Zr2TaNbN4 (P21/m)

Zr2TaNbN4 was built from ZrTaN2 (C2/m; itself made from ZrN by substitution) by making a 2 + 2 superlattice of Ta and Nb (100) planes ({0001} on the underlying hexagonal axes).

Structure relaxed by r2SCAN in the program VASP. Relaxed separately: PBEsol (VASP) and the machine-learned potential PET-OMAD-S.

Computing times, on virtual CPUs of a shared Intel Xeon server
Method | k-points | One run
r2SCAN (VASP) | 10×6×3 | 3.1 min on 8 CPUs
PBEsol (VASP) | 10×6×3 | 3.1 min on 6 CPUs
TPSS (VASP) | 10×6×3 | 6.8 min on 4 CPUs
PET-OMAD-S | n/a | under 1 s on 1 CPU
One run is the wall time to compute the 16-atom cell from scratch, at fixed geometry with those k-points, plus any analysis of its bands, orbitals and charges, which differs between methods.

The density of states is a broadened average over interpolated bands, and can be 20% or more from the value at the Fermi level itself.

Formation energy (eV/atom): r2SCAN gives −1.600, PBEsol gives −1.606, PET-OMAD-S gives −1.638
Volume per atom (Å³): r2SCAN gives 11.31, PBEsol gives 11.07, PET-OMAD-S gives 11.03
Bulk modulus (GPa): PET-OMAD-S gives 266
Density of states within 0.4 eV of E_F (states/eV per atom): r2SCAN gives 0.33, PBEsol gives 0.34

It has no band gap in r2SCAN, and the states at the Fermi level are mainly Zr d, Nb d and Ta d.

At 0 K, PET-OMAD-S finds no imaginary vibration in a supercell of 64 atoms.

The crystal is monoclinic (P21/m). Its primitive cell in extended XYZ format, in Å:
16
Lattice="0 -3.0692 0 -5.3314 0 0.003 0.0371 0 -11.0545" pbc="T T T"
N -5.233 0 -8.264
N -2.558 -1.535 -2.735
N -0.014 0 -0.008
N -2.633 -1.535 -5.518
N -2.709 -1.535 -8.313
N -0.09 0 -2.791
N -2.653 -1.535 -0.014
N 0.006 0 -5.511
Zr -1.768 0 -6.921
Zr -4.453 -1.535 -1.394
Zr -0.842 -1.535 -9.66
Zr -3.525 0 -4.129
Nb -3.519 0 -9.679
Nb -4.423 -1.535 -6.899
Ta -0.879 -1.535 -4.157
Ta -1.768 0 -1.369